Computed properties of SnPtS3Se (Pm)

The starting structure is that of PtS2 (P-3m1), with 1/4 of the S replaced by Se and 1/2 of the Pt replaced by Sn in one ordered arrangement.

How was it computed?
VASP relaxed the cell in PBE+D3(BJ), with PBE PAW potentials (S, Se, Sn_d, Pt), a 450 eV cutoff, Gaussian smearing of 0.02 eV. That geometry also served for the hybrid HSE06@PBE (GPAW). A copy was also relaxed with the machine-learned potential PET-OMAD-S+D3(BJ).

Computing times, on virtual CPUs of a shared server
Method | k-points | One run
PBE+D3(BJ) (VASP) | 5×7×4 | not given
GLLB-SC (GPAW) | 5×7×4 | 59 s on 2 CPUs
HSE06@PBE (GPAW) | 3×4×2 | 85 s on 2 CPUs
PET-OMAD-S+D3(BJ) | n/a | under 1 s on 1 CPU
One run is the wall time to compute the 6-atom cell from scratch, at fixed geometry with those k-points, plus any analysis of its bands, orbitals and charges, which differs between methods.

The HSE06@PBE k-mesh misses a band edge, which was reached by a step of 0.47 eV along the PBE+D3(BJ) bands. Spin-orbit coupling is left out of the properties listed below, though the crystal holds Pt. The formation energy's elemental references include the S8 molecule.

Where are the atoms?
data_SnPtS3Se
_symmetry_space_group_name_H-M 'Pm'
_symmetry_Int_Tables_number 6
_cell_length_a 5.353
_cell_length_b 3.683
_cell_length_c 6.327
_cell_angle_alpha 90
_cell_angle_beta 90.03
_cell_angle_gamma 90
loop_
_atom_site_label
_atom_site_fract_x
_atom_site_fract_y
_atom_site_fract_z
S1 0.2547 0.5 0.8113
S2 0.7389 0.5 0.1896
S3 0.7557 0 0.6477
Se1 0.2603 0 0.3534
Sn1 0.9946 0 0.9955
Pt1 0.9957 0.5 0.5025

What does the calculation predict?
Method | Band gap (eV) | Formation energy (eV/atom) | Volume per atom (Å³) | Bulk modulus (GPa)
PBE+D3(BJ) | 0.51 | −0.479 | 20.79 | 44
HSE06@PBE | 1.05 | n/a | n/a | n/a
PET-OMAD-S+D3(BJ) | n/a | −0.532 | 19.23 | 60

In PBE+D3(BJ) the gap is indirect; the valence edge is mainly S p and Se p; the conduction edge is mainly Pt d and S p.

What is known of its stability?
At 0 K, PBE+D3(BJ) finds no imaginary vibration at the zone centre.